Relaxed structures: ScRu2

One point defect at a time was put into ScRu2: Ru vacancy (site 1 of 2); Ru vacancy (site 2 of 2). The perfect cell has 36 atoms. Its lattice was held, and the atoms relaxed.

ScRu2 (P63/mmc), relaxed in PBE (VASP):
{"group": "P6_3/mmc", "cell": {"a": 5.132, "c": 8.628}, "sites": [["Ru", "2a", 0, 0, 0], ["Ru", "6h", 0.1718, 0.3436, 0.25], ["Sc", "4f", "1/3", "2/3", 0.5678]]}

A neutral Ru vacancy (site 1 of 2) in ScRu2 (P63/mmc), 36-atom cell, relaxed in PBE (VASP):
{"group": "Amm2", "cell": {"a": 8.628, "b": 15.395, "c": 8.888}, "sites": [["Ru", "2a", 0, 0, 0.1646], ["Ru", "4c", 0.2546, 0, 0.0033], ["Ru", "4d", 0, 0.0796, 0.4125], ["Ru", "4d", 0, 0.0863, 0.9119], ["Ru", "4d", 0, 0.1669, 0.6698], ["Ru", "4d", 0, 0.2474, 0.914], ["Ru", "4e", 0.5, 0.0771, 0.5969], ["Ru", "4e", 0.5, 0.0853, 0.0766], ["Ru", "4e", 0.5, 0.1586, 0.3301], ["Ru", "4e", 0.5, 0.247, 0.0849], ["Ru", "8f", 0.2505, 0.1674, 0.5015], ["Sc", "4c", 0.1828, 0, 0.6679], ["Sc", "4c", 0.3176, 0, 0.335], ["Sc", "8f", 0.1827, 0.1661, 0.1669], ["Sc", "8f", 0.3178, 0.1688, 0.832]]}

A neutral Ru vacancy (site 2 of 2) in ScRu2 (P63/mmc), 36-atom cell, relaxed in PBE (VASP):
{"group": "P-31m", "cell": {"a": 8.888, "c": 8.628}, "sites": [["Ru", "1b", 0, 0, 0.5], ["Ru", "2c", "1/3", "2/3", 0], ["Ru", "2d", "1/3", "2/3", 0.5], ["Ru", "6k", 0, 0.1687, 0.7515], ["Ru", "12l", 0.1613, 0.4942, 0.7507], ["Sc", "6k", 0, 0.3318, 0.4343], ["Sc", "6k", 0, 0.3337, 0.07]]}
